Relaxed structures: Pd2Pt6In

In Pd2Pt6In, every In atom was replaced by Ga or Zr. Each began in the structure of Pd2Pt6In, and the atoms and the lattice relaxed within its symmetry.

Pd2Pt6Ga (Imm2), relaxed in PBEsol:
{"group": "Imm2", "cell": {"a": 3.9, "b": 8.249, "c": 8.249}, "sites": [["Ga", "2a", 0, 0, 0.0019], ["Pd", "4d", 0, 0.3363, 0.6639], ["Pt", "2a", 0, 0, 0.3305], ["Pt", "2a", 0, 0, 0.6695], ["Pt", "4d", 0, 0.3305, 0.9993], ["Pt", "4d", 0, 0.3357, 0.3359]]}

Pd2Pt6Ga (Imm2), relaxed in HSE06:
{"group": "Imm2", "cell": {"a": 3.892, "b": 8.294, "c": 8.298}, "sites": [["Ga", "2a", 0, 0, 0.0023], ["Pd", "4d", 0, 0.3368, 0.6631], ["Pt", "2a", 0, 0, 0.3307], ["Pt", "2a", 0, 0, 0.6697], ["Pt", "4d", 0, 0.3306, 0.999], ["Pt", "4d", 0, 0.3364, 0.3365]]}

Pd2Pt6Zr (Imm2), relaxed in PBEsol:
{"group": "Imm2", "cell": {"a": 3.916, "b": 8.386, "c": 8.388}, "sites": [["Pd", "4d", 0, 0.3346, 0.6661], ["Pt", "2a", 0, 0, 0.3321], ["Pt", "2a", 0, 0, 0.6675], ["Pt", "4d", 0, 0.3324, 0.9997], ["Pt", "4d", 0, 0.3338, 0.3346], ["Zr", "2a", 0, 0, 0.9996]]}

Pd2Pt6Zr (Imm2), relaxed in HSE06:
{"group": "Imm2", "cell": {"a": 3.905, "b": 8.437, "c": 8.451}, "sites": [["Pd", "4d", 0, 0.335, 0.6657], ["Pt", "2a", 0, 0, 0.3322], ["Pt", "2a", 0, 0, 0.6677], ["Pt", "4d", 0, 0.3323, 0.9996], ["Pt", "4d", 0, 0.3341, 0.3349], ["Zr", "2a", 0, 0, 0.9997]]}
